Relaxed structures: Mg2Si

Films of Mg2Si with (010) faces were cut to different thicknesses. Each has the bulk's composition, and bare surfaces. The in-plane lattice was held at the bulk's, and all atoms relaxed.

The (010) surface of Mg2Si (Pnma), 4.2 Å film, relaxed in r2SCAN:
12
Lattice="7.9929 0 0 0 7.0061 0 0 0 15.0846" pbc="T T F"
Mg 7.368 2.689 6.404
Mg 4.621 6.192 6.404
Si 4.901 1.746 6.655
Si 7.089 5.249 6.655
Mg 2.684 3.103 6.975
Mg 1.312 6.606 6.975
Mg 6.681 0.4 8.11
Mg 5.309 3.904 8.11
Si 0.904 1.757 8.429
Si 3.092 5.26 8.429
Mg 3.372 0.814 8.68
Mg 0.625 4.317 8.68

The (010) surface of Mg2Si (Pnma), 4.2 Å film, relaxed in PBEsol:
12
Lattice="8.002 0 0 0 6.9803 0 0 0 15.0846" pbc="T T F"
Mg 7.396 2.653 6.393
Mg 4.607 6.143 6.393
Si 4.911 1.737 6.634
Si 7.092 5.227 6.634
Mg 2.677 3.106 6.947
Mg 1.324 6.596 6.947
Mg 6.678 0.384 8.138
Mg 5.325 3.874 8.138
Si 0.91 1.753 8.451
Si 3.091 5.243 8.451
Mg 3.395 0.837 8.692
Mg 0.606 4.327 8.692

The (010) surface of Mg2Si (Pnma), 6.3 Å film, relaxed in r2SCAN:
18
Lattice="7.9929 0 0 0 7.0061 0 0 0 17.1692" pbc="T T F"
Si 4.576 1.774 6.246
Si 7.413 5.277 6.246
Mg 7.061 2.645 6.306
Mg 4.928 6.148 6.306
Mg 2.476 3.254 6.86
Mg 1.521 6.757 6.86
Mg 3.689 0.922 8.585
Si 0.801 1.791 8.585
Mg 5.18 3.477 8.585
Mg 0.307 4.425 8.585
Si 3.196 5.294 8.585
Mg 6.81 6.98 8.585
Mg 2.476 3.254 10.309
Mg 1.521 6.757 10.309
Si 4.576 1.774 10.923
Mg 7.061 2.645 10.863
Si 7.413 5.277 10.923
Mg 4.928 6.148 10.863

The (010) surface of Mg2Si (Pnma), 6.3 Å film, relaxed in PBEsol:
18
Lattice="8.002 0 0 0 6.9803 0 0 0 17.1692" pbc="T T F"
Si 4.694 1.764 6.299
Mg 7.198 2.581 6.331
Si 7.309 5.255 6.299
Mg 4.804 6.072 6.331
Mg 2.546 3.24 6.825
Mg 1.455 6.73 6.825
Mg 6.721 0.06 8.585
Mg 3.653 0.944 8.585
Si 0.854 1.791 8.585
Mg 5.282 3.55 8.585
Mg 0.348 4.434 8.585
Si 3.147 5.281 8.585
Mg 2.546 3.24 10.344
Mg 1.455 6.73 10.344
Mg 7.198 2.581 10.838
Mg 4.804 6.072 10.838
Si 4.694 1.764 10.87
Si 7.309 5.255 10.87

The (010) surface of Mg2Si (Pnma), 8.3 Å film, relaxed in r2SCAN:
24
Lattice="7.9929 0 0 0 7.0061 0 0 0 19.2538" pbc="T T F"
Mg 7.294 2.712 6.404
Mg 4.696 6.215 6.404
Si 4.869 1.81 6.541
Si 7.12 5.313 6.541
Mg 2.696 3.219 6.893
Mg 1.301 6.722 6.893
Mg 6.63 0.299 8.488
Si 0.95 1.827 8.475
Mg 5.36 3.802 8.488
Si 3.046 5.33 8.475
Mg 3.505 0.983 8.63
Mg 0.491 4.486 8.63
Mg 7.502 2.52 10.623
Mg 4.488 6.023 10.623
Si 4.946 1.676 10.778
Mg 2.633 3.204 10.766
Si 7.043 5.179 10.778
Mg 1.363 6.707 10.766
Mg 6.692 0.284 12.361
Mg 5.297 3.787 12.361
Si 0.873 1.693 12.713
Si 3.124 5.196 12.713
Mg 3.297 0.792 12.85
Mg 0.699 4.295 12.85

The (010) surface of Mg2Si (Pnma), 8.3 Å film, relaxed in PBEsol:
24
Lattice="8.002 0 0 0 6.9803 0 0 0 19.2538" pbc="T T F"
Mg 7.329 2.656 6.419
Mg 4.674 6.146 6.419
Si 4.886 1.78 6.538
Si 7.117 5.27 6.538
Mg 2.698 3.201 6.865
Mg 1.303 6.691 6.865
Mg 6.639 0.269 8.519
Si 0.966 1.802 8.497
Mg 5.364 3.759 8.519
Si 3.035 5.292 8.497
Mg 3.51 0.974 8.631
Mg 0.491 4.464 8.631
Mg 7.511 2.516 10.623
Mg 4.492 6.006 10.623
Mg 2.638 3.221 10.735
Mg 1.363 6.711 10.735
Si 4.967 1.688 10.757
Si 7.036 5.178 10.757
Mg 6.699 0.289 12.388
Mg 5.304 3.779 12.388
Si 0.885 1.711 12.716
Si 3.116 5.201 12.716
Mg 3.328 0.834 12.834
Mg 0.673 4.324 12.834

The (010) surface of Mg2Si (Pnma), 10.4 Å film, relaxed in r2SCAN:
30
Lattice="7.9929 0 0 0 7.0061 0 0 0 21.3384" pbc="T T F"
Mg 7.229 2.654 6.344
Mg 4.76 6.157 6.344
Si 4.783 1.77 6.399
Si 7.207 5.273 6.399
Mg 2.645 3.201 6.882
Mg 1.352 6.704 6.882
Mg 6.656 0.195 8.514
Si 0.938 1.778 8.545
Mg 5.334 3.698 8.514
Si 3.058 5.281 8.545
Mg 3.559 0.946 8.58
Mg 0.438 4.449 8.58
Si 4.979 1.7 10.669
Mg 7.444 2.512 10.669
Mg 2.676 3.242 10.669
Si 7.01 5.203 10.669
Mg 4.545 6.015 10.669
Mg 1.321 6.745 10.669
Mg 6.656 0.195 12.824
Mg 3.559 0.946 12.758
Si 0.938 1.778 12.793
Mg 5.334 3.698 12.824
Mg 0.438 4.449 12.758
Si 3.058 5.281 12.793
Mg 2.645 3.201 14.457
Mg 1.352 6.704 14.457
Si 4.783 1.77 14.939
Si 7.207 5.273 14.939
Mg 7.229 2.654 14.994
Mg 4.76 6.157 14.994

The (010) surface of Mg2Si (Pnma), 10.4 Å film, relaxed in PBEsol:
30
Lattice="8.002 0 0 0 6.9803 0 0 0 21.3384" pbc="T T F"
Si 4.849 1.751 6.445
Mg 7.311 2.613 6.373
Si 7.154 5.241 6.445
Mg 4.692 6.103 6.373
Mg 2.671 3.188 6.857
Mg 1.33 6.678 6.857
Mg 6.641 0.221 8.519
Mg 5.362 3.711 8.519
Mg 3.551 0.945 8.6
Si 0.964 1.772 8.559
Mg 0.45 4.436 8.6
Si 3.037 5.262 8.559
Si 5.013 1.711 10.669
Mg 7.472 2.508 10.669
Mg 2.683 3.238 10.669
Si 6.99 5.201 10.669
Mg 4.531 5.998 10.669
Mg 1.318 6.728 10.669
Mg 3.551 0.945 12.738
Mg 0.45 4.436 12.738
Mg 6.641 0.221 12.819
Si 0.964 1.772 12.779
Mg 5.362 3.711 12.819
Si 3.037 5.262 12.779
Mg 2.671 3.188 14.481
Mg 1.33 6.678 14.481
Si 4.849 1.751 14.894
Si 7.154 5.241 14.894
Mg 7.311 2.613 14.965
Mg 4.692 6.103 14.965
